Relaxed structures: K2LiAgS2

In K2LiAgS2, one K atom in 8 was replaced by Na, Rb or Ba. All runs used one cell of 24 atoms, in which the atoms and the lattice relaxed.

K2LiAgS2 (P-4m2), relaxed in PBE (VASP):
{"group": "P-4m2", "cell": {"a": 4.366, "c": 7.349}, "sites": [["Ag", "1b", 0.5, 0.5, 0], ["K", "2g", 0, 0.5, 0.3432], ["Li", "1a", 0, 0, 0], ["S", "2g", 0, 0.5, 0.7974]]}

Na substituting for K in K2LiAgS2 (P-4m2), 1 in 8, relaxed in PBE (VASP):
24
Lattice="0 8.6538 0 -8.6342 0 0 4.3171 4.3269 7.387" pbc="T T T"
Ag -2.159 2.179 0.018
Li -8.616 4.327 0.014
Li -4.335 4.327 0.014
Ag -2.159 6.474 0.018
S -6.476 8.654 1.41
S -6.476 4.327 1.481
S -2.159 4.327 1.527
S -2.159 8.654 1.473
K -4.363 2.122 2.556
K 0.046 2.122 2.556
K -4.363 6.532 2.556
K 0.046 6.532 2.556
K -2.159 4.327 4.828
K 2.159 4.327 4.83
K -2.159 8.654 4.796
Na 2.159 8.654 5.234
S -4.352 6.539 5.842
S 0.035 6.539 5.842
S -4.352 10.769 5.842
S 0.035 10.769 5.842
Ag -2.159 6.509 7.338
Ag -2.159 10.798 7.338
Li 0.018 4.327 7.366
Li 4.3 4.327 7.366

Rb substituting for K in K2LiAgS2 (P-4m2), 1 in 8, relaxed in PBE (VASP):
24
Lattice="0 8.759 0 -8.7579 0 0 4.379 4.3795 7.3931" pbc="T T T"
Ag -6.568 2.204 0.004
Ag -2.189 2.172 0.008
Li -4.376 4.38 0.004
Li -0.003 4.38 0.004
Ag -6.568 6.555 0.004
Ag -2.189 6.587 0.008
S -6.568 4.38 1.506
S -2.189 4.38 1.486
S -6.568 8.759 1.451
S -2.189 8.759 1.514
K -4.372 2.197 2.523
K -0.007 2.197 2.523
K -4.372 6.562 2.523
K -0.007 6.562 2.523
Rb 2.189 8.759 4.785
K -2.189 4.38 4.874
K 2.189 4.38 4.871
K -2.189 8.759 4.871
S -4.371 6.553 5.916
S -0.008 6.553 5.916
S -4.371 10.965 5.916
S -0.008 10.965 5.916
Li -4.361 4.38 7.392
Li -0.018 4.38 7.392

Ba substituting for K in K2LiAgS2 (P-4m2), 1 in 8, relaxed in PBE (VASP):
24
Lattice="0 8.8053 0 -8.7842 0 0 4.3921 4.4027 7.5255" pbc="T T T"
Ag -2.196 2.112 0.009
Ag -6.588 2.175 0.015
Ag -6.588 6.631 0.015
Ag -2.196 6.694 0.009
Li -4.385 8.805 0.038
Li -0.007 8.805 0.038
Li -8.683 4.403 0.059
Li -4.493 4.403 0.059
S -2.196 4.403 1.386
S -6.588 4.403 1.493
S -2.196 8.805 1.515
S -6.588 8.805 1.607
K -4.356 2.244 2.536
K -0.036 2.244 2.536
K -4.356 6.561 2.536
K -0.036 6.561 2.536
K 2.196 4.403 4.919
K -2.196 4.403 4.966
K -2.196 8.805 4.951
Ba 2.196 8.805 5.079
S -4.408 6.639 5.976
S 0.016 6.639 5.976
S -4.408 10.971 5.976
S 0.016 10.971 5.976
